Relaxed structures: SiSn

In SiSn, one Sn atom in 16 was replaced by Ga or Sb. All runs used one cell of 32 atoms, in which the atoms and the lattice relaxed.

Ga substituting for Sn in SiSn (F-43m), 1 in 16, relaxed in r2SCAN (VASP):
{"group": "I-43m", "cell": {"a": 11.971}, "sites": [["Ga", "2a", 0, 0, 0], ["Si", "8c", 0.1177, 0.1177, 0.1177], ["Si", "24g", 0.1254, 0.3743, 0.3743], ["Sn", "6b", 0, 0, 0.5], ["Sn", "24g", 0.0015, 0.2478, 0.2478]]}

Ga substituting for Sn in SiSn (F-43m), 1 in 16, relaxed in PBEsol (GPAW):
{"group": "I-43m", "cell": {"a": 11.933}, "sites": [["Ga", "2a", 0, 0, 0], ["Si", "8c", 0.1183, 0.1183, 0.8817], ["Si", "24g", 0.1254, 0.3744, 0.6256], ["Sn", "6b", 0, 0, 0.5], ["Sn", "24g", 0.0017, 0.248, 0.752]]}

Sb substituting for Sn in SiSn (F-43m), 1 in 16, relaxed in r2SCAN (VASP):
{"group": "I-43m", "cell": {"a": 12.057}, "sites": [["Sb", "2a", 0, 0, 0], ["Si", "8c", 0.1267, 0.1267, 0.1267], ["Si", "24g", 0.1245, 0.3748, 0.3748], ["Sn", "6b", 0, 0, 0.5], ["Sn", "24g", 0.0015, 0.2503, 0.7497]]}
